Relaxed structures: Cd7S6Se

In Cd7S6Se, one Cd atom in 21 (site 1 of 7) was replaced by Zn or In. All runs used one cell of 42 atoms, in which the atoms and the lattice relaxed.

Zn substituting for Cd (site 1 of 7) in Cd7S6Se (R3m), 1 in 21, relaxed in r2SCAN:
42
Lattice="-6.2445 3.6052 0.0002 0 7.2106 0.0001 2.082 -1.202 -23.8264" pbc="T T T"
S 0.125 -0.072 -23.157
S -2.205 3.533 -23.157
S -4.162 7.354 -23.157
Cd 0.034 -0.019 -20.618
Cd -2.114 3.586 -20.618
Cd -4.162 7.248 -20.618
Se -2.055 1.187 -19.59
Se -4.162 4.836 -19.59
Se -0.025 4.792 -19.59
Cd -2.077 1.199 -16.94
Cd -4.162 4.812 -16.94
Cd -0.004 4.804 -16.94
S -4.163 2.404 -16.105
S 0 2.403 -16.09
S -2.081 6.009 -16.09
Cd -4.164 2.404 -13.558
Cd 0 2.402 -13.545
Cd -2.08 6.01 -13.545
S 0.002 -0.001 -12.701
S -2.083 3.604 -12.708
S -4.163 7.213 -12.708
Cd 0.001 -0.001 -10.154
Cd -2.083 3.605 -10.163
Cd -4.163 7.212 -10.163
S -2.083 1.203 -9.317
S -4.161 4.809 -9.317
S -0.001 4.804 -9.317
Cd -2.09 1.207 -6.771
Cd -4.154 4.812 -6.771
Cd 0 4.797 -6.771
S -4.173 2.409 -5.928
S 0 2.392 -5.928
S -2.071 6.015 -5.927
Cd -4.19 2.419 -3.382
Cd 0 2.372 -3.382
Cd -2.054 6.024 -3.382
S -2.081 3.605 -2.599
S -4.163 7.211 -2.599
S 0 0 -2.438
Zn 0 0 -0.083
Cd -2.081 3.605 -0.061
Cd -4.163 7.21 -0.061

Zn substituting for Cd (site 1 of 7) in Cd7S6Se (R3m), 1 in 21, relaxed in PBEsol (doubtful: it relaxed to a cell whose proportions differ from the given one's by over 8%):
42
Lattice="-6.1886 3.573 0.0003 0.0001 7.1461 0.0002 2.0638 -1.1916 -23.6164" pbc="T T T"
S 0.121 -0.07 -22.954
S -2.181 3.503 -22.954
S -4.124 7.283 -22.954
Cd 0.034 -0.02 -20.438
Cd -2.095 3.553 -20.439
Cd -4.124 7.184 -20.438
Se -2.035 1.175 -19.413
Se -0.025 4.748 -19.413
Se -4.124 4.794 -19.413
Cd -2.059 1.189 -16.786
Cd -4.125 4.768 -16.786
Cd -0.003 4.761 -16.786
S -4.126 2.382 -15.961
S 0.001 2.381 -15.946
S -2.062 5.955 -15.946
Cd -4.127 2.383 -13.436
Cd 0 2.38 -13.424
Cd -2.061 5.956 -13.424
S 0.002 -0.001 -12.589
S -2.065 3.572 -12.595
S -4.126 7.148 -12.594
Cd 0.001 -0.001 -10.065
Cd -2.064 3.572 -10.073
Cd -4.126 7.147 -10.073
S -2.064 1.192 -9.235
S -4.124 4.766 -9.235
S -0.001 4.761 -9.235
Cd -2.071 1.195 -6.713
Cd -4.118 4.769 -6.713
Cd 0 4.755 -6.713
S -4.135 2.388 -5.878
S 0 2.371 -5.877
S -2.053 5.961 -5.877
Cd -4.152 2.397 -3.355
Cd 0 2.352 -3.355
Cd -2.037 5.97 -3.355
S -2.063 3.573 -2.578
S -4.125 7.146 -2.577
S 0 0 -2.422
Zn 0 0 -0.082
Cd -2.063 3.573 -0.061
Cd -4.125 7.146 -0.061

In substituting for Cd (site 1 of 7) in Cd7S6Se (R3m), 1 in 21, relaxed in r2SCAN:
42
Lattice="-6.2935 3.6335 -0.0008 -0.0007 7.2658 -0.0004 2.0955 -1.2098 -23.9574" pbc="T T T"
S 0.013 -0.008 -23.198
S -2.117 3.625 -23.199
S -4.199 7.286 -23.2
Cd 0.002 -0.001 -20.614
Cd -2.105 3.632 -20.615
Cd -4.199 7.273 -20.615
Se -2.096 1.21 -19.634
Se -0.007 4.843 -19.634
Se -4.198 4.85 -19.634
Cd -2.099 1.212 -16.958
Cd -4.197 4.846 -16.958
Cd -0.003 4.844 -16.958
S -4.197 2.423 -16.158
S -0.002 2.423 -16.155
S -2.1 6.056 -16.156
Cd -4.197 2.423 -13.598
Cd -0.001 2.422 -13.596
Cd -2.099 6.056 -13.597
S -0.001 0 -12.783
S -2.099 3.634 -12.785
S -4.197 7.267 -12.786
Cd -0.001 0 -10.233
Cd -2.099 3.634 -10.236
Cd -4.197 7.267 -10.236
S -2.099 1.212 -9.411
S -4.196 4.845 -9.411
S -0.001 4.844 -9.411
Cd -2.103 1.214 -6.87
Cd -4.192 4.847 -6.871
Cd -0.001 4.839 -6.87
S -4.2 2.425 -6.031
S 0 2.417 -6.03
S -2.094 6.058 -6.031
Cd -4.175 2.411 -3.5
Cd 0 2.445 -3.5
Cd -2.119 6.043 -3.5
S 0 0 -2.617
S -2.098 3.633 -2.64
S -4.196 7.266 -2.64
In -0.001 0 -0.082
Cd -2.099 3.633 -0.104
Cd -4.196 7.267 -0.104

In substituting for Cd (site 1 of 7) in Cd7S6Se (R3m), 1 in 21, relaxed in PBEsol (doubtful: it relaxed to a cell whose proportions differ from the given one's by over 8%):
42
Lattice="-6.2361 3.6004 -0.001 -0.0008 7.1993 -0.0005 2.0758 -1.1985 -23.7462" pbc="T T T"
S 0.004 -0.002 -22.992
S -2.089 3.598 -22.993
S -4.161 7.209 -22.993
Cd 0.003 -0.002 -20.436
Cd -2.088 3.598 -20.437
Cd -4.161 7.208 -20.437
Se -2.077 1.199 -19.457
Se -4.16 4.807 -19.457
Se -0.008 4.798 -19.457
Cd -2.08 1.201 -16.805
Cd -4.16 4.802 -16.805
Cd -0.003 4.8 -16.805
S -4.159 2.401 -16.012
S -0.002 2.401 -16.01
S -2.081 6.001 -16.01
Cd -4.159 2.401 -13.476
Cd -0.002 2.4 -13.474
Cd -2.08 6.001 -13.475
S -0.001 0.001 -12.668
S -2.081 3.601 -12.67
S -4.159 7.201 -12.671
Cd -0.001 0.001 -10.141
Cd -2.08 3.6 -10.144
Cd -4.159 7.201 -10.145
S -2.08 1.201 -9.328
S -4.158 4.801 -9.328
S -0.002 4.799 -9.328
Cd -2.084 1.203 -6.81
Cd -4.154 4.803 -6.81
Cd -0.001 4.795 -6.81
S -4.162 2.403 -5.98
S -0.001 2.395 -5.98
S -2.075 6.002 -5.98
Cd -4.137 2.389 -3.472
Cd 0 2.423 -3.471
Cd -2.1 5.988 -3.472
S 0 0 -2.609
S -2.079 3.6 -2.621
S -4.158 7.2 -2.621
In -0.001 0 -0.084
Cd -2.079 3.6 -0.108
Cd -4.158 7.2 -0.109
